MnNi2V2O8 (Cmce)

The starting structure is that of Mn3V2O8 (Cmce), with the Mn on one of its sites replaced by Ni.

VASP relaxed the atoms and the lattice in PBE+U, with PBE PAW potentials (O, V_pv, Mn_pv, Ni_pv), a 520 eV cutoff, Gaussian smearing of 0.05 eV, U = 3.25 eV on V d, U = 3.9 eV on Mn d, U = 6.2 eV on Ni d and 4×4×3 k-points along the computed cell's own vectors. r2SCAN was run once at that geometry, with no U, from the same starting spins. The spins are collinear and spin–orbit coupling is left out, so no moment has an orbital part. An atom's moment is the part within a sphere round it, so the atoms' moments needn't add up to the cell's. In a test, such moments on V to Ni lay typically 0.2 to 0.4 μB from measured ordered moments. In a test, a search of spin orders like the one below ended with antiparallel spins for three in four known antiferromagnets, and with parallel ones for seven in eight ferromagnets.

Computing times, on virtual CPUs of a shared server
Method | k-points | Work | Runs | Total CPU time
PBE+U (VASP) | 4×4×3 | 1 cell of 26 atoms, relaxed | 8 | 6.1 h
r2SCAN (VASP) | 4×4×3 | 1 cell of 26 atoms, fixed geometry | 1 | 79 min
A total includes any relaxation, mostly from another method's geometry, and further runs for band edges, spin states, other properties or references, whose cells and meshes can differ.

The PBE+U formation energy is against the pure elements, each relaxed by the same method but with no U on V, Mn or Ni. It includes the fitted corrections of Wang et al. (2021) that the Materials Project uses: −0.687 eV for each O, −1.700 eV for each V, −1.668 eV for each Mn and −2.541 eV for each Ni. In a test on known compounds, such values lay typically 0.05 eV per atom from measured enthalpies, and over 0.18 in one case of ten. It doesn't show whether the crystal is stable against other compounds.

Net spin moment of the 26-atom cell: PBE+U gives 18.00 μB, r2SCAN gives 18.00 μB
Formation energy: PBE+U gives −2.015 eV/atom
Volume: PBE+U gives 11.57 Å³ per atom

In PBE+U the state given has parallel spins, and a gap at the computed k-points. Its spins started with sizes of 3 μB on V, 5 μB on Mn and 3 μB on Ni. The crystal was first relaxed from a start with parallel spins, and two other patterns of signs were then tried at that geometry. The first state is the one given. The nearest other had antiparallel spins that cancel, and lay 1 meV per atom of Mn or Ni above it. So small a difference leaves the true order open. The relaxation kept the symmetry of the atoms and their starting spins. Any distortions of under 0.02 Å were then averaged out.

The crystal is orthorhombic, Cmce (No. 64), with a = 6.146 Å, b = 11.534 Å, c = 8.484 Å. These and the sites are of the conventional cell, and the computed one has 26 atoms.

Element | Site | Position | Spin moment in PBE+U (μB) | Spin moment in r2SCAN (μB)
O | 16g | 0.2724, 0.1212, 0.0034 | 0.01 | 0.04
O | 8f | 0, 0.4995, 0.2490 | 0.04 | 0.08
O | 8f | 0, 0.2459, 0.2268 | 0.03 | 0.07
V | 8f | 0, 0.3743, 0.1159 | 0.24 | 0.26
Mn | 4a | 0, 0, 0 | 4.55 | 4.42
Ni | 8e | 1/4, 0.1306, 1/4 | 1.79 | 1.67